Relaxed structures: LaBiO4

Films of LaBiO4 with (001) faces were cut to different thicknesses. Each has the bulk's composition, and bare surfaces. Indices refer to the conventional cell of the ordered crystal (C2/c). The in-plane lattice was held at the bulk's, and all atoms relaxed.

LaBiO4 (C2/c), relaxed in r2SCAN+D3(BJ)-ATM:
{"group": "C2/c", "cell": {"a": 7.419, "b": 11.532, "c": 5.325, "beta": 129.01}, "sites": [["Bi", "4e", 0, 0.4045, 0.25], ["La", "4e", 0, 0.1386, 0.75], ["O", "8f", 0.1597, 0.2875, 0.1636], ["O", "8f", 0.2306, 0.4708, 0.7218]]}

The (001) surface of LaBiO4 (C2/c), 4.1 Å film, relaxed in HSE06:
12
Lattice="6.8815 -0.0149 0 -2.8627 6.2578 0 0 0 15.7907" pbc="T T F"
O 4.014 0.996 6.678
O 3.256 4.945 6.678
La -1.237 6.107 6.965
O 1.74 2.254 7.266
O -1.352 3.701 7.266
Bi 3.635 2.97 7.662
Bi 2.203 6.099 8.129
O 0.079 0.572 8.524
O 0.309 5.383 8.524
La 0.194 2.978 8.826
O 4.687 1.816 9.113
O 2.583 4.125 9.113

The (001) surface of LaBiO4 (C2/c), 4.1 Å film, relaxed in PBEsol:
12
Lattice="6.8315 0.0003 0 -2.8283 6.2186 0 0 0 15.7907" pbc="T T F"
O 3.967 0.98 6.661
O 3.263 4.945 6.661
La -1.215 6.072 6.955
O 1.688 2.25 7.226
O -1.289 3.675 7.226
Bi 3.615 2.963 7.624
Bi 2.201 6.072 8.167
O 0.125 0.566 8.565
O 0.274 5.359 8.565
La 0.199 2.963 8.835
O 4.677 1.836 9.13
O 2.553 4.09 9.13

The (001) surface of LaBiO4 (C2/c), 4.1 Å film, relaxed in r2SCAN:
12
Lattice="6.8771 -0.0076 0 -2.8544 6.2568 0 0 0 15.7907" pbc="T T F"
O 4.011 0.996 6.662
O 3.26 4.954 6.662
La -1.23 6.107 6.94
O 1.718 2.262 7.249
O -1.323 3.696 7.249
Bi 3.636 2.975 7.639
Bi 2.208 6.103 8.151
O 0.104 0.567 8.542
O 0.29 5.39 8.542
La 0.197 2.979 8.851
O 4.687 1.826 9.129
O 2.584 4.124 9.129

The (001) surface of LaBiO4 (C2/c), 4.1 Å film, relaxed in r2SCAN+D3(BJ)-ATM:
12
Lattice="6.8577 -0.0019 0 -2.8411 6.2415 0 0 0 15.7907" pbc="T T F"
O 4.003 0.997 6.66
O 3.252 4.947 6.66
La -1.222 6.094 6.934
O 1.71 2.263 7.245
O -1.312 3.683 7.245
Bi 3.628 2.972 7.634
Bi 2.207 6.093 8.156
O 0.109 0.562 8.546
O 0.289 5.384 8.546
La 0.199 2.973 8.857
O 4.673 1.826 9.131
O 2.583 4.118 9.131

The (001) surface of LaBiO4 (C2/c), 6.2 Å film, relaxed in HSE06:
18
Lattice="6.8815 -0.0149 0 -2.8627 6.2578 0 0 0 17.8603" pbc="T T F"
O 3.769 1.45 6.246
O 2.78 5.206 6.9
La -0.849 6.252 6.915
Bi 3.386 3.209 7.121
O 1.474 2.335 7.152
O -1.571 3.919 7.173
O 0.523 0.175 8.745
O 0.464 5.423 8.7
La 0.022 2.984 8.93
Bi 2.474 5.821 8.93
O 2.787 3.691 9.115
O 4.867 1.557 9.16
O 1.214 1.931 10.708
O -1.488 4.047 10.687
Bi -1.653 6.087 10.74
La 3.568 2.409 10.945
O 3.16 5.797 10.96
O 2.97 0.209 11.614

The (001) surface of LaBiO4 (C2/c), 6.2 Å film, relaxed in PBEsol:
18
Lattice="6.8315 0.0003 0 -2.8283 6.2186 0 0 0 17.8603" pbc="T T F"
O 3.784 1.321 6.34
O 2.797 5.175 6.907
La -0.893 6.189 6.874
O 1.442 2.318 7.089
Bi 3.392 3.128 7.181
O -1.508 3.867 7.185
O 0.499 0.274 8.711
O 0.373 5.415 8.712
La 0.05 2.955 8.93
Bi 2.415 5.83 8.93
O 4.776 1.643 9.148
O 2.676 3.656 9.15
O -1.425 3.995 10.675
Bi -1.552 6.06 10.679
O 1.206 1.951 10.771
La 3.547 2.474 10.986
O 3.169 5.754 10.953
O 3.083 0.232 11.521

The (001) surface of LaBiO4 (C2/c), 6.2 Å film, relaxed in r2SCAN:
18
Lattice="6.8771 -0.0076 0 -2.8544 6.2568 0 0 0 17.8603" pbc="T T F"
O 3.803 1.372 6.322
O 2.814 5.214 6.9
La -0.891 6.233 6.874
O 1.454 2.349 7.084
Bi 3.394 3.175 7.146
O -1.548 3.894 7.179
O 0.514 0.235 8.732
O 0.419 5.435 8.688
La 0.038 2.977 8.93
Bi 2.444 5.848 8.93
O 2.731 3.678 9.128
O 4.835 1.605 9.172
O -1.453 4.04 10.681
Bi -1.607 6.097 10.714
O 1.196 1.948 10.776
La 3.567 2.466 10.987
O 3.174 5.773 10.961
O 3.058 0.214 11.538

The (001) surface of LaBiO4 (C2/c), 6.2 Å film, relaxed in r2SCAN+D3(BJ)-ATM:
18
Lattice="6.8577 -0.0019 0 -2.8411 6.2415 0 0 0 17.8603" pbc="T T F"
O 3.802 1.36 6.334
O 2.809 5.202 6.906
La -0.89 6.216 6.866
O 1.451 2.346 7.078
Bi 3.392 3.162 7.157
O -1.535 3.881 7.179
O 0.51 0.242 8.727
O 0.409 5.43 8.695
La 0.043 2.969 8.93
Bi 2.434 5.843 8.93
O 2.718 3.673 9.133
O 4.812 1.615 9.166
O -1.441 4.028 10.681
Bi -1.587 6.083 10.703
O 1.193 1.946 10.782
La 3.559 2.472 10.994
O 3.173 5.766 10.955
O 3.065 0.214 11.526

The (001) surface of LaBiO4 (C2/c), 8.3 Å film, relaxed in HSE06:
24
Lattice="6.8815 -0.0149 0 -2.8627 6.2578 0 0 0 19.9298" pbc="T T F"
O 3.761 1.384 6.23
O 3.067 5.226 6.863
La -0.929 6.219 6.974
O 1.476 2.322 7.111
Bi 3.438 3.147 7.096
O -1.501 3.837 7.14
O 0.575 5.333 8.503
La 0.013 2.989 8.794
Bi 2.536 5.807 8.846
O 0.623 0.148 8.984
O 2.855 3.659 9.039
O 4.959 1.515 9.092
O -1.319 4.138 10.838
O 0.784 1.994 10.891
O 3.016 5.505 10.946
La 3.626 2.664 11.136
Bi -1.759 6.104 11.083
O 3.064 0.32 11.427
O 5.141 1.816 12.79
Bi 0.201 2.506 12.834
O 2.163 3.331 12.819
La 1.706 5.692 12.956
O 0.572 0.427 13.067
O -0.121 4.269 13.7

The (001) surface of LaBiO4 (C2/c), 8.3 Å film, relaxed in PBEsol:
24
Lattice="6.8315 0.0003 0 -2.8283 6.2186 0 0 0 19.9298" pbc="T T F"
O 3.791 1.204 6.302
O 3.148 5.168 6.868
La -0.969 6.117 6.943
O 1.477 2.261 7.062
O -1.408 3.736 7.101
Bi 3.484 3.005 7.157
O 0.522 5.293 8.51
La 0.073 2.948 8.796
Bi 2.504 5.797 8.811
O 0.625 0.173 8.985
O 4.868 1.589 9.066
O 2.768 3.609 9.053
O 0.857 2.022 10.877
O -1.243 4.042 10.864
O 3 5.458 10.945
La 3.552 2.683 11.134
Bi -1.707 6.053 11.119
O 3.104 0.338 11.42
O 5.033 1.895 12.829
Bi 0.142 2.627 12.773
O 2.148 3.37 12.868
La 1.766 5.733 12.986
O 0.477 0.464 13.062
O -0.166 4.428 13.628

The (001) surface of LaBiO4 (C2/c), 8.3 Å film, relaxed in r2SCAN:
24
Lattice="6.8771 -0.0076 0 -2.8544 6.2568 0 0 0 19.9298" pbc="T T F"
O 3.798 1.301 6.301
O 3.094 5.238 6.857
La -0.964 6.194 6.942
O 1.458 2.329 7.035
Bi 3.441 3.111 7.1
O -1.484 3.806 7.119
O 0.538 5.343 8.509
La 0.033 2.982 8.799
Bi 2.513 5.826 8.84
O 0.617 0.175 8.976
O 2.799 3.644 9.034
O 4.928 1.554 9.125
O -1.285 4.105 10.804
O 0.844 2.015 10.896
O 3.026 5.484 10.953
La 3.61 2.677 11.131
Bi -1.725 6.09 11.09
O 3.105 0.316 11.421
O 5.127 1.852 12.811
Bi 0.202 2.548 12.83
O 2.185 3.33 12.895
La 1.752 5.721 12.988
O 0.549 0.421 13.073
O -0.155 4.358 13.629

The (001) surface of LaBiO4 (C2/c), 8.3 Å film, relaxed in r2SCAN+D3(BJ)-ATM:
24
Lattice="6.8577 -0.0019 0 -2.8411 6.2415 0 0 0 19.9298" pbc="T T F"
O 3.799 1.285 6.319
O 3.09 5.228 6.865
La -0.962 6.176 6.94
O 1.455 2.326 7.027
Bi 3.437 3.098 7.109
O -1.472 3.791 7.117
O 0.531 5.337 8.52
La 0.04 2.974 8.802
Bi 2.505 5.819 8.842
O 0.613 0.177 8.978
O 2.783 3.637 9.036
O 4.909 1.563 9.128
O -1.272 4.087 10.802
O 0.854 2.014 10.893
O 3.024 5.473 10.952
La 3.598 2.676 11.128
Bi -1.708 6.072 11.088
O 3.106 0.314 11.41
O 5.109 1.859 12.813
Bi 0.2 2.552 12.82
O 2.183 3.325 12.903
La 1.758 5.716 12.99
O 0.547 0.423 13.065
O -0.161 4.365 13.61

The (001) surface of LaBiO4 (C2/c), 10.3 Å film, relaxed in HSE06:
30
Lattice="6.8815 -0.0149 0 -2.8627 6.2578 0 0 0 21.9993" pbc="T T F"
O 3.748 1.378 6.264
O 3.104 5.263 6.911
La 1.884 0 6.961
O 1.466 2.393 7.071
Bi 3.436 3.146 7.133
O -1.513 3.851 7.189
O 0.549 5.385 8.475
Bi 2.498 5.858 8.838
La 0.038 3.034 8.854
O 0.595 0.337 8.955
O 4.922 1.581 9.069
O 2.764 3.657 9.055
O -1.404 4.187 10.64
O 2.988 5.604 10.882
La 3.72 2.603 11
Bi -1.776 6.14 11
O 0.685 2.026 11.117
O 3.02 0.353 11.359
O 5.148 1.931 12.93
O 2.364 3.036 12.944
O 0.469 0.143 13.045
La 1.803 5.776 13.145
Bi 0.251 2.368 13.161
O -0.126 4.337 13.525
O 3.28 0.591 14.81
Bi 3.108 2.637 14.866
O 2.977 4.741 14.928
La -1.553 5.366 15.038
O 1.043 2.062 15.088
O 4.847 3.085 15.736

The (001) surface of LaBiO4 (C2/c), 10.3 Å film, relaxed in PBEsol:
30
Lattice="6.8315 0.0003 0 -2.8283 6.2186 0 0 0 21.9993" pbc="T T F"
O 3.748 1.205 6.269
O 3.188 5.181 6.906
La -1.032 6.17 6.907
O 1.49 2.327 7.089
O -1.402 3.76 7.136
Bi 3.512 2.972 7.228
O 0.475 5.368 8.473
Bi 2.453 5.853 8.76
O 0.555 0.404 8.927
La 0.08 3.028 8.87
O 4.779 1.68 8.955
O 2.678 3.643 9.097
O -1.409 4.156 10.614
O 2.9 5.666 10.865
La 3.681 2.609 11
Bi -1.79 6.131 11
O 0.575 2.053 11.135
O 2.993 0.382 11.385
O 2.324 3.093 12.902
O 4.981 1.993 13.044
O 0.39 0.148 13.073
La 1.808 5.713 13.129
Bi 0.219 2.383 13.239
O -0.159 4.384 13.526
Bi 3.281 2.612 14.771
O 3.357 0.541 14.863
O 3.031 4.72 14.911
O 1.135 1.993 15.094
La -1.512 5.424 15.093
O 4.987 3.129 15.73

The (001) surface of LaBiO4 (C2/c), 10.3 Å film, relaxed in r2SCAN:
30
Lattice="6.8771 -0.0076 0 -2.8544 6.2568 0 0 0 21.9993" pbc="T T F"
O 3.773 1.299 6.272
O 3.139 5.256 6.886
La -1.008 6.232 6.911
O 1.467 2.382 7.031
Bi 3.463 3.091 7.141
O -1.477 3.819 7.152
O 0.514 5.395 8.468
Bi 2.481 5.877 8.8
O 0.586 0.362 8.935
La 0.056 3.035 8.857
O 4.876 1.626 9.03
O 2.729 3.657 9.05
O -1.393 4.175 10.63
O 2.972 5.62 10.875
La 3.699 2.621 11
Bi -1.773 6.144 11
O 0.669 2.042 11.124
O 3.031 0.356 11.369
O 2.354 3.075 12.949
O 5.093 1.962 12.969
O 0.444 0.141 13.064
La 1.814 5.766 13.143
Bi 0.231 2.382 13.2
O -0.144 4.372 13.532
O 3.32 0.58 14.847
Bi 3.174 2.642 14.859
O 2.992 4.752 14.969
O 1.069 2.04 15.114
La -1.537 5.411 15.088
O 4.933 3.101 15.727

The (001) surface of LaBiO4 (C2/c), 10.3 Å film, relaxed in r2SCAN+D3(BJ)-ATM:
30
Lattice="6.8577 -0.0019 0 -2.8411 6.2415 0 0 0 21.9993" pbc="T T F"
O 3.772 1.281 6.284
O 3.14 5.24 6.894
La -1.009 6.213 6.91
O 1.468 2.377 7.034
Bi 3.465 3.07 7.159
O -1.461 3.802 7.153
O 0.506 5.389 8.479
Bi 2.472 5.872 8.797
O 0.581 0.367 8.938
La 0.063 3.03 8.866
O 4.852 1.636 9.022
O 2.715 3.652 9.057
O -1.386 4.164 10.632
O 2.963 5.617 10.871
La 3.686 2.622 11
Bi -1.765 6.131 11
O 0.66 2.04 11.128
O 3.023 0.359 11.368
O 2.346 3.079 12.942
O 5.066 1.968 12.978
O 0.437 0.142 13.061
La 1.815 5.751 13.134
Bi 0.226 2.381 13.203
O -0.149 4.371 13.52
O 3.322 0.577 14.846
Bi 3.187 2.638 14.841
O 2.991 4.743 14.966
O 1.077 2.035 15.105
La -1.527 5.409 15.089
O 4.942 3.099 15.715
